Relaxed structures: SrO

Films of SrO with (110) faces were cut to different thicknesses. Each has the bulk's composition, and bare surfaces. The in-plane lattice was held at the bulk's, and all atoms relaxed.

The (110) surface of SrO (Fm-3m), 3.6 Å film, relaxed in PBEsol (GPAW):
4
Lattice="3.6295 0 0 0 5.1329 0 0 0 14.8113" pbc="T T F"
Sr 1.815 0 6.606
O 1.815 2.566 6.809
O 0 0 8.002
Sr 0 2.566 8.205

The (110) surface of SrO (Fm-3m), 5.4 Å film, relaxed in PBEsol (GPAW):
6
Lattice="3.6295 0 0 0 5.1329 0 0 0 16.6226" pbc="T T F"
Sr 1.815 0 6.589
O 1.815 2.566 6.644
O 0 0 8.311
Sr 0 2.566 8.311
Sr 1.815 0 10.033
O 1.815 2.566 9.979

The (110) surface of SrO (Fm-3m), 7.2 Å film, relaxed in PBEsol (GPAW):
8
Lattice="3.6295 0 0 0 5.1329 0 0 0 18.4339" pbc="T T F"
Sr 1.815 0 6.572
O 1.815 2.566 6.727
O 0 0 8.109
Sr 0 2.566 8.243
Sr 1.815 0 10.191
O 1.815 2.566 10.325
O 0 0 11.707
Sr 0 2.566 11.862

The (110) surface of SrO (Fm-3m), 9.1 Å film, relaxed in PBEsol (GPAW):
10
Lattice="3.6295 0 0 0 5.1329 0 0 0 20.2452" pbc="T T F"
Sr 1.815 0 6.588
O 1.815 2.566 6.675
O 0 0 8.213
Sr 0 2.566 8.255
Sr 1.815 0 10.123
O 1.815 2.566 10.123
O 0 0 12.032
Sr 0 2.566 11.991
O 1.815 2.566 13.57
Sr 1.815 0 13.657
